Computed properties of Ga3GdO6 (Cm)

This crystal was built from Ga3AlO6 (Cm; itself made from Ga2O3 by substitution) by replacing Al by Gd.

Method
We optimised the atoms and lattice with plane-wave PBEsol in VASP, keeping the symmetry. For comparison we relaxed it with the machine-learned potential MACE-MPA-0.

Computing times, on virtual CPUs of a shared server
Method | k-points | One run
PBEsol (VASP) | 9×5×9 | 4 min on 16 CPUs
MACE-MPA-0 | n/a | under 1 s on 1 CPU
One run is the wall time to compute the 10-atom cell from scratch, at fixed geometry with those k-points, plus any analysis of its bands, orbitals and charges, which differs between methods.

PBEsol: The 4f electrons are frozen in the core as in Lu3+, so there are no 4f levels or moments; without U the 4f levels lie too near the Fermi level. The spins were started parallel, and another order may lie lower.

Properties
Property | Method and value
Band gap (eV) | PBEsol gives 2.05
Formation energy (eV/atom) | PBEsol gives −2.281, MACE-MPA-0 gives −2.345
Spin moment per atom (μB) | PBEsol gives 0.70
Volume per atom (Å³) | PBEsol gives 12.10, MACE-MPA-0 gives 12.58
Bulk modulus (GPa) | MACE-MPA-0 gives 124

In PBEsol the valence edge is mainly O p and Gd f; the conduction edge is mainly Ga s and O s.

Stability
At 0 K, MACE-MPA-0 finds no imaginary vibration in a supercell of 20 atoms.

Structure
data_Ga3GdO6
_symmetry_space_group_name_H-M 'Cm'
_symmetry_Int_Tables_number 8
_cell_length_a 12.627
_cell_length_b 3.232
_cell_length_c 6.035
_cell_angle_alpha 90
_cell_angle_beta 100.67
_cell_angle_gamma 90
loop_
_atom_site_label
_atom_site_fract_x
_atom_site_fract_y
_atom_site_fract_z
O1 0.4863 0 0.2765
O2 0.5306 0 0.7779
O3 0.1646 0 0.5523
O4 0.8127 0 0.3887
O5 0.8388 0 0.9019
O6 0.148 0 0.1244
Gd1 0.354 0 0.6578
Ga1 0.6484 0 0.3147
Ga2 0.1057 0 0.8143
Ga3 0.911 0 0.1915